Crystal record: Ni2Al5 (C2/m)

The starting structure is that of Al (Fm-3m), with 2/7 of the Al replaced by Ni in one ordered arrangement.

Method
PBEsol: plane-wave DFT (VASP), gave the structure
PET-OMat-S: machine-learned potential, relaxed for itself

Computing times, on virtual CPUs of a shared server
Method | k-points | One run
PBEsol (VASP) | 11×11×7 | 3.4 min on 1 CPU
r2SCAN+rVV10 (VASP) | 11×11×7 | 31 min on 1 CPU
PET-OMat-S | n/a | under 1 s on 1 CPU
One run is the wall time to compute the 7-atom cell from scratch, at fixed geometry with those k-points, plus any analysis of its bands, orbitals and charges, which differs between methods.

The density of states is a broadened average over interpolated bands, and can be 20% or more from the value at the Fermi level itself. The properties listed below are for a state with no moment on Ni.

Structure
Monoclinic, C2/m (No. 12), with a = 9.045 Å, b = 3.864 Å, c = 5.613 Å, β = 100.4°
Al 4i (0.193, 0, 0.184), 4i (0.101, 0, 0.693), 2b (0, 1/2, 0)
Ni 4i (0.370, 0, 0.576)

Properties
Formation energy (eV/atom): PBEsol gives −0.329, PET-OMat-S gives −0.332
Volume per atom (Å³): PBEsol gives 13.78, PET-OMat-S gives 13.99
Bulk modulus (GPa): PET-OMat-S gives 108
Density of states at E_F (states/eV per atom): PBEsol gives 0.36

It has no band gap in PBEsol, and the states at the Fermi level are mainly Ni d.

Stability
At 0 K, PET-OMat-S finds no imaginary vibration in a supercell of 56 atoms.